Relaxed structures: Sn5Sb

Films of Sn5Sb with (010) faces were cut to different thicknesses. Each has the bulk's composition, and bare surfaces. The in-plane lattice was held at the bulk's, and all atoms relaxed.

The (010) surface of Sn5Sb (Cm), 6.0 Å film, relaxed in PBE (Quantum ESPRESSO):
12
Lattice="8.7229 0.0011 0 -1.6314 6.534 0 0 0 16.0195" pbc="T T F"
Sn 7.669 2.931 6.042
Sn 1.195 5.238 6.042
Sb 5.248 0.817 6.298
Sn 3.172 3.018 7.147
Sn 5.694 5.151 7.148
Sn 0.887 0.818 7.284
Sn 0.071 4.084 8.735
Sn 6.509 1.884 8.872
Sn 2.356 6.285 8.873
Sb 4.432 4.083 9.721
Sn 2.011 1.971 9.977
Sn 6.853 6.198 9.977

The (010) surface of Sn5Sb (Cm), 9.1 Å film, relaxed in PBE (Quantum ESPRESSO):
18
Lattice="8.7229 0.0011 0 -1.6314 6.534 0 0 0 19.0389" pbc="T T F"
Sb 5.622 1.183 6.369
Sn 1.687 5.605 6.449
Sn -0.781 3.291 6.48
Sn 3.203 2.936 6.686
Sn 5.506 5.151 6.733
Sn 0.849 0.763 6.764
Sn 5.775 1.281 9.519
Sn 2.09 1.921 9.519
Sn -0.568 3.476 9.519
Sb 4.43 4.081 9.519
Sn 1.768 5.607 9.519
Sn 6.846 6.224 9.519
Sn 0.849 0.763 12.275
Sn 5.506 5.151 12.306
Sn 3.203 2.936 12.353
Sn -0.781 3.291 12.559
Sn 1.687 5.605 12.59
Sb 5.622 1.183 12.67

The (010) surface of Sn5Sb (Cm), 12.1 Å film, relaxed in PBE (Quantum ESPRESSO):
24
Lattice="8.7229 0.0011 0 -1.6314 6.534 0 0 0 22.0584" pbc="T T F"
Sn 7.858 3.125 5.957
Sb 5.456 1.002 6.167
Sn 1.451 5.461 6.429
Sn 5.627 5.155 6.939
Sn 3.239 2.956 7.011
Sn 0.792 0.812 7.059
Sn -0.255 3.807 8.901
Sn 6.156 1.548 9.042
Sn 2.144 6.06 9.349
Sb 4.583 4.167 9.625
Sn 2.088 2.095 9.833
Sn 6.956 6.29 9.908
Sn 7.771 3.023 12.15
Sn 1.273 5.362 12.226
Sb 5.399 0.9 12.433
Sn 2.959 2.793 12.71
Sn 5.34 4.815 13.017
Sn 0.56 0.54 13.157
Sn -0.024 4.079 14.999
Sn 2.423 6.223 15.047
Sn 6.443 1.888 15.12
Sn 2.267 2.194 15.629
Sb 4.641 4.269 15.891
Sn 7.042 6.392 16.102
